Relaxed structures: Hf2GaBi3

In Hf2GaBi3, every Hf atom was replaced by Mn or Zr. Each began in the structure of Hf2GaBi3, and the atoms and the lattice relaxed within its symmetry.

Hf2GaBi3 (P-4m2), relaxed in r2SCAN+rVV10:
{"group": "P-4m2", "cell": {"a": 4.026, "c": 8.789}, "sites": [["Bi", "1b", 0.5, 0.5, 0], ["Bi", "2g", 0, 0.5, 0.6206], ["Ga", "1a", 0, 0, 0], ["Hf", "2g", 0, 0.5, 0.2581]]}

Mn2GaBi3 (P-4m2), spin-polarized, unstable to distortion according to a learned potential, relaxed in PBEsol:
{"group": "P-4m2", "cell": {"a": 4.049, "c": 7.886}, "sites": [["Bi", "1b", 0.5, 0.5, 0], ["Bi", "2g", 0, 0.5, 0.6224], ["Ga", "1a", 0, 0, 0], ["Mn", "2g", 0, 0.5, 0.256]]}

Mn2GaBi3 (P-4m2), spin-polarized, unstable to distortion according to a learned potential, relaxed in r2SCAN+rVV10:
{"group": "P-4m2", "cell": {"a": 4.134, "c": 8.081}, "sites": [["Bi", "1b", 0.5, 0.5, 0], ["Bi", "2g", 0, 0.5, 0.6275], ["Ga", "1a", 0, 0, 0], ["Mn", "2g", 0, 0.5, 0.265]]}

Mn2GaBi3 (P-4m2), spin-polarized, unstable to distortion according to a learned potential, relaxed in HSE06:
{"group": "P-4m2", "cell": {"a": 4.267, "c": 8.056}, "sites": [["Bi", "1b", 0.5, 0.5, 0], ["Bi", "2g", 0, 0.5, 0.6411], ["Ga", "1a", 0, 0, 0], ["Mn", "2g", 0, 0.5, 0.277]]}

Zr2GaBi3 (P-4m2), relaxed in PBEsol:
{"group": "P-4m2", "cell": {"a": 4.023, "c": 8.805}, "sites": [["Bi", "1b", 0.5, 0.5, 0], ["Bi", "2g", 0, 0.5, 0.6203], ["Ga", "1a", 0, 0, 0], ["Zr", "2g", 0, 0.5, 0.2581]]}

Zr2GaBi3 (P-4m2), relaxed in r2SCAN+rVV10:
{"group": "P-4m2", "cell": {"a": 4.04, "c": 8.883}, "sites": [["Bi", "1b", 0.5, 0.5, 0], ["Bi", "2g", 0, 0.5, 0.6204], ["Ga", "1a", 0, 0, 0], ["Zr", "2g", 0, 0.5, 0.2584]]}

Zr2GaBi3 (P-4m2), relaxed in HSE06:
{"group": "P-4m2", "cell": {"a": 4.034, "c": 8.89}, "sites": [["Bi", "1b", 0.5, 0.5, 0], ["Bi", "2g", 0, 0.5, 0.6178], ["Ga", "1a", 0, 0, 0], ["Zr", "2g", 0, 0.5, 0.2581]]}
